Relaxed structures: K2TlBr3

Films of K2TlBr3 with (010) faces were cut to different thicknesses. Each has the bulk's composition, and bare surfaces. The in-plane lattice was held at the bulk's, and all atoms relaxed.

The (010) surface of K2TlBr3 (Immm), 6.5 Å film, relaxed in HSE06 (VASP):
12
Lattice="14.2348 0 0 0 4.7355 0 0 0 16.2676" pbc="T T F"
Br 4.684 0 6.434
Br 9.551 0 6.434
Tl 7.117 2.368 6.426
K 2.377 2.368 6.59
K 11.858 2.368 6.59
Br 0 0 6.65
Br 7.117 2.368 9.617
K 4.741 0 9.678
K 9.494 0 9.678
Tl 0 0 9.841
Br 2.434 2.368 9.833
Br 11.801 2.368 9.833

The (010) surface of K2TlBr3 (Immm), 6.5 Å film, relaxed in PBEsol (GPAW):
12
Lattice="13.9145 0 0 0 4.6274 0 0 0 16.2676" pbc="T T F"
Br 4.608 0 6.482
Br 9.307 0 6.482
Tl 6.957 2.314 6.489
K 2.333 2.314 6.601
K 11.581 2.314 6.601
Br 0 0 6.662
Br 6.957 2.314 9.605
K 4.624 0 9.667
K 9.29 0 9.667
Tl 0 0 9.778
Br 2.35 2.314 9.786
Br 11.565 2.314 9.786

The (010) surface of K2TlBr3 (Immm), 6.5 Å film, relaxed in r2SCAN (VASP):
12
Lattice="14.114 0 0 0 4.6826 0 0 0 16.2676" pbc="T T F"
Tl 7.057 2.341 6.412
Br 4.647 0 6.458
Br 9.467 0 6.458
K 2.355 2.341 6.589
K 11.759 2.341 6.589
Br 0 0 6.686
Br 7.057 2.341 9.581
K 4.702 0 9.678
K 9.412 0 9.678
Br 2.41 2.341 9.81
Br 11.704 2.341 9.81
Tl 0 0 9.856

The (010) surface of K2TlBr3 (Immm), 13.1 Å film, relaxed in HSE06 (VASP):
24
Lattice="14.2348 0 0 0 4.7355 0 0 0 22.8027" pbc="T T F"
Br 0 0 6.436
Br 4.688 0 6.423
Br 9.547 0 6.423
Tl 7.117 2.368 6.371
K 2.373 2.368 6.481
K 11.862 2.368 6.481
Br 7.117 2.368 9.567
Tl 0 0 9.721
K 4.76 0 9.704
K 9.475 0 9.704
Br 2.402 2.368 9.769
Br 11.833 2.368 9.769
Br 4.716 0 13.034
Br 9.519 0 13.034
K 2.358 2.368 13.099
Tl 7.117 2.368 13.082
K 11.877 2.368 13.099
Br 0 0 13.235
K 4.745 0 16.322
K 9.49 0 16.322
Tl 0 0 16.431
Br 2.43 2.368 16.379
Br 7.117 2.368 16.367
Br 11.805 2.368 16.379

The (010) surface of K2TlBr3 (Immm), 13.1 Å film, relaxed in PBEsol (GPAW):
24
Lattice="13.9145 0 0 0 4.6274 0 0 0 22.8027" pbc="T T F"
Br 4.609 0 6.53
Br 9.306 0 6.53
Tl 6.957 2.314 6.502
Br 0 0 6.557
K 2.327 2.314 6.574
K 11.588 2.314 6.574
Br 6.957 2.314 9.621
K 4.653 0 9.747
K 9.262 0 9.747
Tl 0 0 9.767
Br 2.333 2.314 9.798
Br 11.582 2.314 9.798
Br 4.624 0 13.005
Br 9.29 0 13.005
Tl 6.957 2.314 13.036
K 2.304 2.314 13.056
K 11.61 2.314 13.056
Br 0 0 13.181
K 4.631 0 16.229
K 9.284 0 16.229
Br 6.957 2.314 16.246
Tl 0 0 16.3
Br 2.349 2.314 16.273
Br 11.566 2.314 16.273

The (010) surface of K2TlBr3 (Immm), 13.1 Å film, relaxed in r2SCAN (VASP):
24
Lattice="14.114 0 0 0 4.6826 0 0 0 22.8027" pbc="T T F"
Tl 7.057 2.341 6.392
Br 0 0 6.498
Br 4.65 0 6.473
Br 9.464 0 6.473
K 2.351 2.341 6.52
K 11.763 2.341 6.52
Br 7.057 2.341 9.568
K 4.724 0 9.722
K 9.39 0 9.722
Tl 0 0 9.762
Br 2.389 2.341 9.784
Br 11.725 2.341 9.784
Br 4.668 0 13.019
Br 9.446 0 13.019
Tl 7.057 2.341 13.041
K 2.333 2.341 13.081
K 11.781 2.341 13.081
Br 0 0 13.234
K 4.706 0 16.282
K 9.408 0 16.282
Br 2.407 2.341 16.329
Br 7.057 2.341 16.305
Br 11.707 2.341 16.329
Tl 0 0 16.411

The (010) surface of K2TlBr3 (Immm), 16.3 Å film, relaxed in HSE06 (VASP):
30
Lattice="14.2348 0 0 0 4.7355 0 0 0 26.0703" pbc="T T F"
Br 0 0 6.322
Br 4.7 0 6.41
Br 9.535 0 6.41
K 2.366 2.368 6.425
Tl 7.117 2.368 6.382
K 11.869 2.368 6.425
Br 7.117 2.368 9.617
Tl 0 0 9.66
K 4.749 0 9.689
K 9.486 0 9.689
Br 2.413 2.368 9.718
Br 11.822 2.368 9.718
Br 0 0 13.035
Br 4.723 0 13.035
Br 9.512 0 13.035
K 2.344 2.368 13.035
Tl 7.117 2.368 13.035
K 11.891 2.368 13.035
Tl 0 0 16.41
K 4.749 0 16.381
K 9.486 0 16.381
Br 2.413 2.368 16.352
Br 11.822 2.368 16.352
Br 7.117 2.368 16.453
K 2.366 2.368 19.645
K 11.869 2.368 19.645
Br 0 0 19.749
Br 4.7 0 19.661
Br 9.535 0 19.661
Tl 7.117 2.368 19.689

The (010) surface of K2TlBr3 (Immm), 16.3 Å film, relaxed in PBEsol (GPAW):
30
Lattice="13.9145 0 0 0 4.6274 0 0 0 26.0703" pbc="T T F"
Br 0 0 6.471
Br 4.619 0 6.553
Br 9.296 0 6.553
K 2.319 2.314 6.556
Tl 6.957 2.314 6.558
K 11.595 2.314 6.556
Tl 0 0 9.731
Br 6.957 2.314 9.712
K 4.64 0 9.767
K 9.275 0 9.767
Br 2.34 2.314 9.784
Br 11.574 2.314 9.784
Br 0 0 13.035
Br 4.631 0 13.035
Br 9.284 0 13.035
K 2.287 2.314 13.035
Tl 6.957 2.314 13.035
K 11.627 2.314 13.035
Tl 0 0 16.339
K 4.64 0 16.303
K 9.275 0 16.303
Br 2.34 2.314 16.286
Br 11.574 2.314 16.286
Br 6.957 2.314 16.358
Br 4.619 0 19.517
Br 9.296 0 19.517
K 2.319 2.314 19.514
Tl 6.957 2.314 19.512
K 11.595 2.314 19.514
Br 0 0 19.6

The (010) surface of K2TlBr3 (Immm), 16.3 Å film, relaxed in r2SCAN (VASP):
30
Lattice="14.114 0 0 0 4.6826 0 0 0 26.0703" pbc="T T F"
Br 0 0 6.378
Tl 7.057 2.341 6.436
Br 4.66 0 6.484
Br 9.454 0 6.484
K 2.344 2.341 6.479
K 11.77 2.341 6.479
Br 7.057 2.341 9.649
Tl 0 0 9.688
K 4.712 0 9.731
K 9.402 0 9.731
Br 2.396 2.341 9.749
Br 11.718 2.341 9.749
Br 0 0 13.035
Br 4.675 0 13.035
Br 9.439 0 13.035
K 2.319 2.341 13.035
Tl 7.057 2.341 13.035
K 11.795 2.341 13.035
K 4.712 0 16.339
K 9.402 0 16.339
Br 2.396 2.341 16.321
Br 11.718 2.341 16.321
Tl 0 0 16.382
Br 7.057 2.341 16.422
Br 4.66 0 19.586
Br 9.454 0 19.586
K 2.344 2.341 19.592
Tl 7.057 2.341 19.635
K 11.77 2.341 19.592
Br 0 0 19.693
